Relaxed structures: TiC

Hydrostatic pressure was applied to TiC. The atoms and the lattice relaxed at each pressure.

TiC (Fm-3m), relaxed in AM05 (VASP):
{"group": "Fm-3m", "cell": {"a": 4.289}, "sites": [["C", "4b", 0, 0, 0.5], ["Ti", "4a", 0, 0, 0]]}

TiC (Fm-3m), at 2.5 GPa, relaxed in PBEsol (Quantum ESPRESSO):
{"group": "Fm-3m", "cell": {"a": 4.28}, "sites": [["C", "4b", 0, 0, 0.5], ["Ti", "4a", 0, 0, 0]]}

TiC (Fm-3m), at 2.5 GPa, relaxed in AM05 (VASP):
{"group": "Fm-3m", "cell": {"a": 4.276}, "sites": [["C", "4b", 0, 0, 0.5], ["Ti", "4a", 0, 0, 0]]}

TiC (Fm-3m), at 2.5 GPa, relaxed in PBE (CP2K):
{"group": "Fm-3m", "cell": {"a": 4.315}, "sites": [["C", "4b", 0, 0, 0.5], ["Ti", "4a", 0, 0, 0]]}

TiC (Fm-3m), at 5 GPa, relaxed in PBEsol (Quantum ESPRESSO):
{"group": "Fm-3m", "cell": {"a": 4.267}, "sites": [["C", "4b", 0, 0, 0.5], ["Ti", "4a", 0, 0, 0]]}

TiC (Fm-3m), at 5 GPa, relaxed in AM05 (VASP):
{"group": "Fm-3m", "cell": {"a": 4.263}, "sites": [["C", "4b", 0, 0, 0.5], ["Ti", "4a", 0, 0, 0]]}

TiC (Fm-3m), at 5 GPa, relaxed in PBE (CP2K):
{"group": "Fm-3m", "cell": {"a": 4.302}, "sites": [["C", "4b", 0, 0, 0.5], ["Ti", "4a", 0, 0, 0]]}

TiC (Fm-3m), at 7.5 GPa, relaxed in PBEsol (Quantum ESPRESSO):
{"group": "Fm-3m", "cell": {"a": 4.255}, "sites": [["C", "4b", 0, 0, 0.5], ["Ti", "4a", 0, 0, 0]]}

TiC (Fm-3m), at 7.5 GPa, relaxed in AM05 (VASP):
{"group": "Fm-3m", "cell": {"a": 4.251}, "sites": [["C", "4b", 0, 0, 0.5], ["Ti", "4a", 0, 0, 0]]}

TiC (Fm-3m), at 7.5 GPa, relaxed in SCAN (VASP):
{"group": "Fm-3m", "cell": {"a": 4.287}, "sites": [["C", "4b", 0, 0, 0.5], ["Ti", "4a", 0, 0, 0]]}

TiC (Fm-3m), at 7.5 GPa, relaxed in PBE (CP2K):
{"group": "Fm-3m", "cell": {"a": 4.289}, "sites": [["C", "4b", 0, 0, 0.5], ["Ti", "4a", 0, 0, 0]]}
